VFe3N (Pm-3m)

VFe3N was derived from MnFe3N (Pm-3m; itself made from Fe4N by substitution) by replacing Mn by Ti, then replacing Ti by V.

GPAW relaxed the cell in PBEsol, with GPAW's PBE PAW data sets, plane waves to 850 eV, Gaussian smearing of 0.1 eV. A copy was also relaxed with the machine-learned potential MACE-MPA-0.

Computing times, on virtual CPUs of a shared server
Method | k-points | One run
PBEsol (GPAW) | 10×10×10 | 2.9 min on 6 CPUs
rSCAN (VASP) | 10×10×10 | not given
MACE-MPA-0 | n/a | under 1 s on 1 CPU
One run is the wall time to compute the 5-atom cell from scratch, at fixed geometry with those k-points, plus any analysis of its bands, orbitals and charges, which differs between methods.

A machine-learned potential finds that this structure, once disturbed, distorts and gains at least 25 meV per atom. The spins were started parallel, and another order may lie lower.

The crystal is cubic (Pm-3m). Its primitive cell in POSCAR format:
VFe3N
1.0
2.6206 0 2.6206
0 3.7061 0
-2.6206 0 2.6206
N V Fe
1 1 3
Direct
0.5 0.5 0.5
0 0 0
0 0.5 0.5
0.5 0 0.5
0.5 0.5 0

Formation energy (eV/atom): MACE-MPA-0 gives −0.165
Volume per atom (Å³): MACE-MPA-0 gives 10.46
Bulk modulus (GPa): MACE-MPA-0 gives 202

At 0 K, MACE-MPA-0 finds it unstable, with imaginary vibration in a supercell of 40 atoms (down to 58i cm⁻¹).